Relaxed structures: MoAg

The crystal structure of MoAg was changed from Pmma to CuPt type or CsCl type. The composition was held, and the atoms and the lattice relaxed within each structure's symmetry.

MoAg (Pmma), unstable to distortion according to a learned potential, relaxed in LDA (VASP):
{"group": "Pmma", "cell": {"a": 4.557, "b": 2.642, "c": 5.126}, "sites": [["Ag", "2f", 0.25, 0.5, 0.3613], ["Mo", "2e", 0.25, 0, 0.8673]]}

MoAg (Pmma), unstable to distortion according to a learned potential, relaxed in mBEEF (VASP):
{"group": "Pmma", "cell": {"a": 4.579, "b": 2.678, "c": 5.213}, "sites": [["Ag", "2f", 0.25, 0.5, 0.3621], ["Mo", "2e", 0.25, 0, 0.872]]}

MoAg (R-3m), unstable to distortion according to a learned potential, relaxed in r2SCAN (VASP):
{"group": "R-3m", "cell": {"a": 2.756, "c": 14.857}, "sites": [["Ag", "3a", 0, 0, 0], ["Mo", "3b", 0, 0, 0.5]]}

MoAg (R-3m), unstable to distortion according to a learned potential, relaxed in mBEEF (VASP):
{"group": "R-3m", "cell": {"a": 2.742, "c": 14.756}, "sites": [["Ag", "3a", 0, 0, 0], ["Mo", "3b", 0, 0, 0.5]]}

MoAg (Pm-3m), unstable to distortion according to a learned potential, relaxed in r2SCAN (VASP):
{"group": "Pm-3m", "cell": {"a": 3.202}, "sites": [["Ag", "1a", 0, 0, 0], ["Mo", "1b", 0.5, 0.5, 0.5]]}

MoAg (Pm-3m), unstable to distortion according to a learned potential, relaxed in LDA (VASP):
{"group": "Pm-3m", "cell": {"a": 3.153}, "sites": [["Ag", "1a", 0, 0, 0], ["Mo", "1b", 0.5, 0.5, 0.5]]}

MoAg (Pm-3m), unstable to distortion according to a learned potential, relaxed in mBEEF (VASP):
{"group": "Pm-3m", "cell": {"a": 3.184}, "sites": [["Ag", "1a", 0, 0, 0], ["Mo", "1b", 0.5, 0.5, 0.5]]}
